Relaxed structures: Nb5Se4

In Nb5Se4, one Nb atom in 15 (12-fold site) was replaced by Ca, Co or Au. All runs used one cell of 27 atoms, in which the atoms and the lattice relaxed.

Nb5Se4 (I4/m), relaxed in r2SCAN+rVV10:
{"group": "I4/m", "cell": {"a": 9.899, "c": 3.441}, "sites": [["Nb", "2a", 0, 0, 0], ["Nb", "8h", 0.1271, 0.8047, 0.5], ["Se", "8h", 0.0576, 0.282, 0]]}

Ca substituting for Nb (12-fold site) in Nb5Se4 (I4/m), 1 in 15, relaxed in r2SCAN:
{"group": "I4/m", "cell": {"a": 10.013, "c": 10.431}, "sites": [["Ca", "2a", 0, 0, 0], ["Nb", "4e", 0, 0, 0.3345], ["Nb", "8h", 0.1368, 0.1907, 0.5], ["Nb", "16i", 0.1428, 0.1991, 0.1764], ["Se", "8h", 0.0576, 0.7237, 0], ["Se", "16i", 0.0507, 0.7179, 0.334]]}

Ca substituting for Nb (12-fold site) in Nb5Se4 (I4/m), 1 in 15, relaxed in PBEsol:
{"group": "I4/m", "cell": {"a": 9.914, "c": 10.246}, "sites": [["Ca", "2a", 0, 0, 0], ["Nb", "4e", 0, 0, 0.3344], ["Nb", "8h", 0.1327, 0.1935, 0.5], ["Nb", "16i", 0.1387, 0.1986, 0.1726], ["Se", "8h", 0.0556, 0.7198, 0], ["Se", "16i", 0.0524, 0.7183, 0.3336]]}

Ca substituting for Nb (12-fold site) in Nb5Se4 (I4/m), 1 in 15, relaxed in r2SCAN+rVV10:
{"group": "I4/m", "cell": {"a": 9.969, "c": 10.385}, "sites": [["Ca", "2a", 0, 0, 0], ["Nb", "4e", 0, 0, 0.3345], ["Nb", "8h", 0.1363, 0.1915, 0.5], ["Nb", "16i", 0.1422, 0.1987, 0.1757], ["Se", "8h", 0.0561, 0.7221, 0], ["Se", "16i", 0.0505, 0.7169, 0.3341]]}

Ca substituting for Nb (12-fold site) in Nb5Se4 (I4/m), 1 in 15, relaxed in HSE06:
{"group": "I4/m", "cell": {"a": 9.96, "c": 10.335}, "sites": [["Ca", "2a", 0, 0, 0], ["Nb", "4e", 0, 0, 0.3336], ["Nb", "8h", 0.1376, 0.1923, 0.5], ["Nb", "16i", 0.1437, 0.1995, 0.1752], ["Se", "8h", 0.0567, 0.722, 0], ["Se", "16i", 0.0507, 0.719, 0.3337]]}

Co substituting for Nb (12-fold site) in Nb5Se4 (I4/m), 1 in 15, spin-polarized, relaxed in r2SCAN:
{"group": "I4/m", "cell": {"a": 9.91, "c": 10.28}, "sites": [["Co", "2a", 0, 0, 0], ["Nb", "4e", 0, 0, 0.3274], ["Nb", "8h", 0.1241, 0.195, 0.5], ["Nb", "16i", 0.1257, 0.1904, 0.1544], ["Se", "8h", 0.0602, 0.7045, 0], ["Se", "16i", 0.0621, 0.7228, 0.3306]]}

Co substituting for Nb (12-fold site) in Nb5Se4 (I4/m), 1 in 15, spin-polarized, relaxed in PBEsol:
{"group": "I4/m", "cell": {"a": 9.836, "c": 10.085}, "sites": [["Co", "2a", 0, 0, 0], ["Nb", "4e", 0, 0, 0.3267], ["Nb", "8h", 0.124, 0.1954, 0.5], ["Nb", "16i", 0.1258, 0.1912, 0.155], ["Se", "8h", 0.0597, 0.7034, 0], ["Se", "16i", 0.0613, 0.7217, 0.3304]]}

Co substituting for Nb (12-fold site) in Nb5Se4 (I4/m), 1 in 15, spin-polarized, relaxed in r2SCAN+rVV10:
{"group": "I4/m", "cell": {"a": 9.871, "c": 10.23}, "sites": [["Co", "2a", 0, 0, 0], ["Nb", "4e", 0, 0, 0.3273], ["Nb", "8h", 0.1249, 0.1952, 0.5], ["Nb", "16i", 0.1264, 0.1908, 0.1546], ["Se", "8h", 0.059, 0.7032, 0], ["Se", "16i", 0.0608, 0.7218, 0.3305]]}

Co substituting for Nb (12-fold site) in Nb5Se4 (I4/m), 1 in 15, spin-polarized, relaxed in HSE06:
{"group": "I4/m", "cell": {"a": 9.869, "c": 10.155}, "sites": [["Co", "2a", 0, 0, 0], ["Nb", "4e", 0, 0, 0.3287], ["Nb", "8h", 0.1253, 0.1967, 0.5], ["Nb", "16i", 0.127, 0.1944, 0.1583], ["Se", "8h", 0.0607, 0.7094, 0], ["Se", "16i", 0.0605, 0.7217, 0.3315]]}

Au substituting for Nb (12-fold site) in Nb5Se4 (I4/m), 1 in 15, relaxed in r2SCAN:
{"group": "I4/m", "cell": {"a": 10.027, "c": 10.137}, "sites": [["Au", "2a", 0, 0, 0], ["Nb", "4e", 0, 0, 0.3205], ["Nb", "8h", 0.1249, 0.1917, 0.5], ["Nb", "16i", 0.1342, 0.1973, 0.1526], ["Se", "8h", 0.0604, 0.6954, 0], ["Se", "16i", 0.0591, 0.7264, 0.3284]]}

Au substituting for Nb (12-fold site) in Nb5Se4 (I4/m), 1 in 15, relaxed in PBEsol:
{"group": "I4/m", "cell": {"a": 9.94, "c": 9.994}, "sites": [["Au", "2a", 0, 0, 0], ["Nb", "4e", 0, 0, 0.3226], ["Nb", "8h", 0.124, 0.1925, 0.5], ["Nb", "16i", 0.1323, 0.1977, 0.1555], ["Se", "8h", 0.0603, 0.6968, 0], ["Se", "16i", 0.0588, 0.724, 0.329]]}

Au substituting for Nb (12-fold site) in Nb5Se4 (I4/m), 1 in 15, relaxed in r2SCAN+rVV10:
{"group": "I4/m", "cell": {"a": 9.986, "c": 10.097}, "sites": [["Au", "2a", 0, 0, 0], ["Nb", "4e", 0, 0, 0.3209], ["Nb", "8h", 0.1254, 0.1919, 0.5], ["Nb", "16i", 0.1344, 0.1975, 0.1533], ["Se", "8h", 0.0593, 0.6944, 0], ["Se", "16i", 0.0581, 0.725, 0.3284]]}

Au substituting for Nb (12-fold site) in Nb5Se4 (I4/m), 1 in 15, relaxed in HSE06:
{"group": "I4/m", "cell": {"a": 9.974, "c": 10.037}, "sites": [["Au", "2a", 0, 0, 0], ["Nb", "4e", 0, 0, 0.3208], ["Nb", "8h", 0.1258, 0.1927, 0.5], ["Nb", "16i", 0.1346, 0.1987, 0.1537], ["Se", "8h", 0.0607, 0.697, 0], ["Se", "16i", 0.0582, 0.726, 0.3289]]}
